Relaxed structures: TiMo3

In TiMo3, a fraction x of the Ti atoms was replaced by Ta. Every composition used one cell of 12 atoms with 3 of these sites, and the atoms and the lattice relaxed.

TiMo3 (Immm), relaxed in BEEF-vdW (VASP):
{"group": "Immm", "cell": {"a": 3.172, "b": 4.451, "c": 8.973}, "sites": [["Mo", "2c", 0, 0, 0.5], ["Mo", "4j", 0, 0.5, 0.2441], ["Ti", "2a", 0, 0, 0]]}

TaTi2Mo9 (Immm), relaxed in r2SCAN (our DFT code):
{"group": "Immm", "cell": {"a": 4.449, "b": 8.965, "c": 9.496}, "sites": [["Mo", "2d", 0, 0.5, 0], ["Mo", "4h", 0, 0.2549, 0.5], ["Mo", "4j", 0, 0.5, 0.3322], ["Mo", "8l", 0, 0.2561, 0.1668], ["Ta", "2a", 0, 0, 0], ["Ti", "4i", 0, 0, 0.3343]]}

TaTi2Mo9 (Immm), relaxed in PBEsol (our DFT code):
{"group": "Immm", "cell": {"a": 4.423, "b": 8.893, "c": 9.428}, "sites": [["Mo", "2d", 0, 0.5, 0], ["Mo", "4h", 0, 0.254, 0.5], ["Mo", "4j", 0, 0.5, 0.332], ["Mo", "8l", 0, 0.2555, 0.1669], ["Ta", "2a", 0, 0, 0], ["Ti", "4i", 0, 0, 0.3344]]}

TaTi2Mo9 (Immm), relaxed in BEEF-vdW (VASP):
{"group": "Immm", "cell": {"a": 4.475, "b": 9.003, "c": 9.545}, "sites": [["Mo", "2d", 0, 0.5, 0], ["Mo", "4h", 0, 0.2541, 0.5], ["Mo", "4j", 0, 0.5, 0.3319], ["Mo", "8l", 0, 0.2555, 0.1669], ["Ta", "2a", 0, 0, 0], ["Ti", "4i", 0, 0, 0.3343]]}

TaTi2Mo9 (Immm), relaxed in r2SCAN+SOC (our DFT code):
{"group": "Immm", "cell": {"a": 4.449, "b": 8.965, "c": 9.496}, "sites": [["Mo", "2d", 0, 0.5, 0], ["Mo", "4h", 0, 0.2549, 0.5], ["Mo", "4j", 0, 0.5, 0.3323], ["Mo", "8l", 0, 0.2561, 0.1668], ["Ta", "2a", 0, 0, 0], ["Ti", "4i", 0, 0, 0.3343]]}

TaTi2Mo9 (Immm), relaxed in HSE06 (our DFT code):
{"group": "Immm", "cell": {"a": 4.414, "b": 8.963, "c": 9.453}, "sites": [["Mo", "2d", 0, 0.5, 0], ["Mo", "4h", 0, 0.2557, 0.5], ["Mo", "4j", 0, 0.5, 0.332], ["Mo", "8l", 0, 0.2571, 0.1668], ["Ta", "2a", 0, 0, 0], ["Ti", "4i", 0, 0, 0.3344]]}

TaMo3 (Immm), relaxed in BEEF-vdW (VASP):
{"group": "Immm", "cell": {"a": 3.203, "b": 4.525, "c": 9.058}, "sites": [["Mo", "2c", 0, 0, 0.5], ["Mo", "4j", 0, 0.5, 0.2465], ["Ta", "2a", 0, 0, 0]]}

TaMo3 (Immm), relaxed in r2SCAN+SOC (our DFT code):
{"group": "Immm", "cell": {"a": 3.183, "b": 4.5, "c": 9.012}, "sites": [["Mo", "2c", 0, 0, 0.5], ["Mo", "4j", 0, 0.5, 0.2462], ["Ta", "2a", 0, 0, 0]]}
